Computed properties of VNbO4 (Pmma)

The starting structure is that of VO2 (Pnma), with 1/2 of the V replaced by Nb in one ordered arrangement.

The geometry is from PBE (420 eV cutoff) under symmetry constraints. Single-point runs followed with r2SCAN+D3(BJ)-ATM. Values from the machine-learned potential MACE-MPA-0 follow a separate relaxation.

Computing times, on virtual CPUs of a shared Intel Xeon (Granite Rapids) server
Method | k-points | One run
PBE | 5×8×4 | 3.8 min on 2 CPUs
r2SCAN+D3(BJ)-ATM | 5×8×4 | 2.3 min on 8 CPUs
HSE06 | 3×5×2 | 2.5 min on 6 CPUs
MACE-MPA-0 | n/a | under 1 s on 1 CPU
One run is the wall time to compute the 12-atom cell from scratch, at fixed geometry with those k-points, plus any analysis of its bands, orbitals and charges, which differs between methods.

Bulk VNbO4 was computed with parallel spins. At its relaxed geometry under PBE, the lower of two antiparallel starts ends within 15 meV per magnetic atom, so the true order is left open. The k-mesh alone can make changes of about 3% in the density of states, so its trend here is hardly resolved.

The crystal is orthorhombic (Pmma). Its primitive cell in extended XYZ format, in Å:
12
Lattice="0 6.1523 0 3.9722 0 0 0 0 -8.7977" pbc="T T T"
O 0 0 -5.752
O 1.986 1.538 -4.399
O 0 4.614 0
O 1.986 0 -7.321
O 0 3.076 -3.045
O 1.986 4.614 -4.399
O 0 1.538 0
O 1.986 3.076 -1.477
V 1.986 0 -5.305
V 1.986 3.076 -3.493
Nb 0 0 -7.682
Nb 0 3.076 -1.116

Formation energy (eV/atom): PBE gives −2.414
Spin moment per atom (μB): PBE gives 0.27, r2SCAN+D3(BJ)-ATM gives 0.27
Volume per atom (Å³): PBE gives 17.92, MACE-MPA-0 gives 18.71
Bulk modulus (GPa): PBE gives 115, MACE-MPA-0 gives 94

It has no band gap in PBE, and the states at the Fermi level are mainly V d and Nb d.

A sample of this composition has been made, with a cell that fits P42/mnm (Ding et al., 2023).

At 0 K, PBE finds no imaginary vibration at the zone centre, though MACE-MPA-0 finds it unstable, with imaginary vibration at the zone centre (down to 722i cm⁻¹).